Relaxed structures: Sc6P2S3O

In Sc6P2S3O, one P atom in 6 was replaced by Se or Sb. All runs used one cell of 36 atoms, in which the atoms and the lattice relaxed.

Sc6P2S3O (P-1), relaxed in r2SCAN:
{"group": "P-1", "cell": {"a": 3.629, "b": 7.3, "c": 8.169, "alpha": 103.77, "beta": 102.82, "gamma": 90.02}, "sites": [["O", "1a", 0, 0, 0], ["P", "2i", 0.3346, 0.6716, 0.6696], ["S", "1c", 0, 0.5, 0], ["S", "2i", 0.3327, 0.1633, 0.6657], ["Sc", "2i", 0.1465, 0.0767, 0.2931], ["Sc", "2i", 0.1666, 0.5771, 0.3328], ["Sc", "2i", 0.4976, 0.7779, 0.9973]]}

Sc6P2S3O (P-1), relaxed in PBEsol:
{"group": "P-1", "cell": {"a": 3.586, "b": 7.214, "c": 8.065, "alpha": 103.65, "beta": 102.83, "gamma": 90.02}, "sites": [["O", "1a", 0, 0, 0], ["P", "2i", 0.3346, 0.6708, 0.6694], ["S", "1c", 0, 0.5, 0], ["S", "2i", 0.3309, 0.1622, 0.662], ["Sc", "2i", 0.1468, 0.0757, 0.2935], ["Sc", "2i", 0.1661, 0.5792, 0.332], ["Sc", "2i", 0.4986, 0.777, 0.9992]]}

Sc6P2S3O (P-1), relaxed in HSE06:
{"group": "P-1", "cell": {"a": 3.615, "b": 7.279, "c": 8.15, "alpha": 103.8, "beta": 102.79, "gamma": 90.04}, "sites": [["O", "1a", 0, 0, 0], ["P", "2i", 0.3342, 0.6717, 0.6688], ["S", "1c", 0, 0.5, 0], ["S", "2i", 0.3328, 0.1632, 0.6655], ["Sc", "2i", 0.1452, 0.0761, 0.2907], ["Sc", "2i", 0.1663, 0.5763, 0.3321], ["Sc", "2i", 0.4976, 0.7786, 0.9969]]}

Se substituting for P in Sc6P2S3O (P-1), 1 in 6, relaxed in r2SCAN:
36
Lattice="1.7612 3.6345 -7.0881 -7.9838 -1.8183 -0.0166 -1.7613 7.2758 7.0915" pbc="T T T"
P -4.162 3.635 -4.767
Sc -1.648 3.723 -4.174
S 0.828 3.621 -3.538
Sc -4.703 1.819 -3.058
Sc -4.584 5.457 -3.013
Se -2.085 1.819 -2.337
P -2.062 5.455 -2.334
Sc 0.369 5.478 -1.58
Sc 0.369 9.093 -1.567
Sc -7.551 -0.012 -1.513
S -4.996 0.006 -1.17
S -5.032 3.631 -1.175
S -5.03 7.272 -1.164
Sc -2.175 -0.079 -0.486
Sc -2.15 3.709 -0.491
Sc -2.18 7.277 -0.542
O -7.972 1.839 -0.022
O -7.968 5.447 -0.012
O 0.002 10.899 -0.002
Sc -5.799 1.812 0.528
Sc -5.79 5.458 0.53
Sc -5.785 9.097 0.534
S -2.94 1.841 1.116
S -2.954 5.451 1.149
S -2.964 9.074 1.18
Sc -8.348 -0.012 1.573
Sc -8.35 3.634 1.574
Sc -8.352 7.278 1.558
P -5.919 3.638 2.312
P -5.925 7.273 2.32
Sc -3.395 7.194 2.937
Sc -3.4 3.637 2.999
S -0.88 3.642 3.546
S -0.891 7.285 3.564
Sc -6.347 5.449 4.078
P -3.822 5.456 4.757

Se substituting for P in Sc6P2S3O (P-1), 1 in 6, relaxed in PBEsol:
36
Lattice="1.7304 3.5917 -7.0054 -7.878 -1.7974 -0.025 -1.7299 7.1903 7.0091" pbc="T T T"
P -4.118 3.591 -4.715
Sc -1.622 3.672 -4.139
S 0.808 3.578 -3.497
Sc -4.655 1.796 -3.01
Sc -4.538 5.392 -2.968
Se -2.066 1.797 -2.321
P -2.035 5.392 -2.314
Sc 0.385 5.409 -1.569
Sc 0.384 8.988 -1.556
Sc -7.443 -0.01 -1.522
S -4.907 0.005 -1.153
S -4.933 3.588 -1.16
S -4.932 7.186 -1.148
Sc -2.151 -0.067 -0.477
Sc -2.131 3.657 -0.485
Sc -2.158 7.189 -0.529
O -7.865 1.812 -0.026
O -7.865 5.386 -0.02
O -7.87 8.974 -0.023
Sc -5.712 1.795 0.509
Sc -5.704 5.391 0.51
Sc -5.699 8.987 0.513
S -2.933 1.822 1.093
S -2.94 5.385 1.124
S -2.948 8.967 1.154
Sc -8.255 7.192 1.54
Sc -8.259 -0.011 1.552
Sc -8.253 3.591 1.553
P -5.837 3.596 2.287
P -5.842 7.187 2.292
Sc -3.339 3.596 2.945
Sc -3.334 7.114 2.89
S -8.742 1.803 3.48
S -0.873 7.2 3.521
Sc -6.269 5.387 4.042
P -3.764 5.391 4.698

Se substituting for P in Sc6P2S3O (P-1), 1 in 6, relaxed in HSE06:
36
Lattice="1.7577 3.6168 -7.0673 -7.9714 -1.8096 -0.0175 -1.7583 7.2438 7.0724" pbc="T T T"
P -4.15 3.617 -4.753
Sc -1.641 3.709 -4.157
S 0.82 3.602 -3.526
Sc -4.709 1.811 -3.059
Sc -4.582 5.431 -3.011
Se -2.095 1.811 -2.331
P -2.067 5.429 -2.324
Sc 0.363 5.456 -1.574
Sc 0.362 9.05 -1.557
Sc -7.547 -0.013 -1.502
S -4.988 0.007 -1.169
S -5.028 3.613 -1.172
S -5.023 7.239 -1.16
Sc -2.149 -0.079 -0.478
Sc -2.121 3.69 -0.482
Sc -2.151 7.245 -0.533
O -7.957 1.834 -0.023
O -7.951 5.42 -0.01
O -7.968 9.038 -0.02
Sc -5.813 1.801 0.521
Sc -5.802 5.436 0.522
Sc -5.799 9.057 0.528
S -2.936 1.835 1.112
S -2.949 5.425 1.147
S -2.96 9.033 1.18
Sc -8.333 7.253 1.547
Sc -8.329 -0.016 1.564
Sc -8.332 3.615 1.564
P -5.902 3.622 2.303
P -5.907 7.241 2.314
Sc -3.38 7.159 2.937
Sc -3.389 3.621 3.002
S -8.849 1.817 3.518
S -0.889 7.253 3.553
Sc -6.343 5.424 4.06
P -3.824 5.433 4.746

Sb substituting for P in Sc6P2S3O (P-1), 1 in 6, relaxed in r2SCAN:
36
Lattice="1.7669 3.6537 -7.1193 -8.0511 -1.8264 -0.0261 -1.7698 7.3174 7.1237" pbc="T T T"
P -4.217 3.663 -4.808
Sc -1.674 3.786 -4.247
S 0.795 3.649 -3.581
Sc -4.829 1.835 -3.097
Sc -4.641 5.489 -3.035
Sb -2.159 1.839 -2.348
P -2.094 5.495 -2.346
Sc -7.569 -0.054 -1.587
Sc 0.356 5.548 -1.587
Sc 0.371 9.12 -1.566
S -5.052 -0.002 -1.174
S -5.138 3.661 -1.196
S -5.086 7.311 -1.174
Sc -2.188 7.315 -0.538
Sc -2.148 -0.133 -0.442
Sc -2.085 3.786 -0.438
O -8.015 1.893 -0.01
O -8.027 5.48 -0.018
O -8.034 9.104 -0.015
Sc -5.869 1.835 0.517
Sc -5.844 5.49 0.523
Sc -5.851 9.139 0.531
S -2.938 1.881 1.107
S -2.973 5.481 1.154
S -2.986 9.102 1.189
Sc -8.414 -0.02 1.596
Sc -8.408 3.699 1.592
Sc -8.419 7.289 1.556
P -5.958 3.66 2.317
P -5.981 7.309 2.326
Sc -3.399 7.2 2.919
Sc -3.421 3.657 3.016
S -0.885 3.67 3.559
S -8.932 5.478 3.553
Sc -6.401 5.477 4.092
P -3.847 5.475 4.782

Sb substituting for P in Sc6P2S3O (P-1), 1 in 6, relaxed in PBEsol:
36
Lattice="1.7363 3.6097 -7.0394 -7.9348 -1.8043 -0.0315 -1.7391 7.2281 7.0432" pbc="T T T"
P -4.168 3.616 -4.754
Sc -1.652 3.743 -4.225
S 0.764 3.602 -3.54
Sc -4.783 1.811 -3.049
Sc -4.585 5.423 -2.99
Sb -2.133 1.815 -2.342
P -2.061 5.426 -2.328
Sc -7.448 -0.041 -1.575
Sc 0.376 5.472 -1.579
Sc -7.549 7.208 -1.588
S -4.943 0.002 -1.154
S -5.016 3.615 -1.179
S -4.976 7.221 -1.156
Sc -2.171 7.224 -0.529
Sc -2.132 -0.119 -0.43
Sc -2.073 3.731 -0.437
O -7.897 1.859 -0.017
O -7.917 5.417 -0.024
O -7.916 8.994 -0.017
Sc -5.766 1.817 0.506
Sc -5.748 5.421 0.508
Sc -5.751 9.025 0.514
S -2.933 1.864 1.075
S -2.955 5.41 1.126
S -2.968 8.99 1.169
Sc -8.311 7.202 1.547
Sc -8.317 -0.018 1.575
Sc -8.3 3.65 1.575
P -5.869 3.618 2.296
P -5.889 7.221 2.303
Sc -3.335 7.106 2.869
Sc -3.358 3.614 2.964
S -0.869 3.626 3.519
S -8.801 5.414 3.51
Sc -6.315 5.412 4.059
P -3.785 5.411 4.727

Sb substituting for P in Sc6P2S3O (P-1), 1 in 6, relaxed in HSE06:
36
Lattice="1.7621 3.6381 -7.0975 -8.0377 -1.8179 -0.0278 -1.7666 7.2889 7.1029" pbc="T T T"
P -4.204 3.648 -4.793
Sc -1.668 3.771 -4.234
S 0.786 3.63 -3.567
Sc -4.831 1.831 -3.098
Sc -4.64 5.465 -3.033
Sb -2.171 1.832 -2.337
P -2.097 5.472 -2.337
Sc -7.567 -0.056 -1.576
Sc 0.35 5.533 -1.581
Sc 0.364 9.079 -1.551
S -5.048 -0.001 -1.175
S -5.135 3.647 -1.194
S -5.079 7.283 -1.172
Sc -2.162 7.29 -0.53
Sc -2.127 -0.139 -0.435
Sc -2.065 3.776 -0.432
O -7.999 1.885 -0.018
O -8.009 5.454 -0.017
O -8.021 9.078 -0.021
Sc -5.879 1.824 0.511
Sc -5.851 5.473 0.517
Sc -5.86 9.104 0.526
S -2.93 1.875 1.1
S -2.969 5.46 1.151
S -2.984 9.065 1.187
Sc -8.402 7.265 1.544
Sc -8.393 -0.03 1.591
Sc -8.39 3.692 1.58
P -5.941 3.645 2.307
P -5.964 7.282 2.32
Sc -3.381 7.173 2.915
Sc -3.409 3.642 3.015
S -0.883 3.659 3.547
S -8.917 5.458 3.543
Sc -6.397 5.455 4.071
P -3.845 5.455 4.767
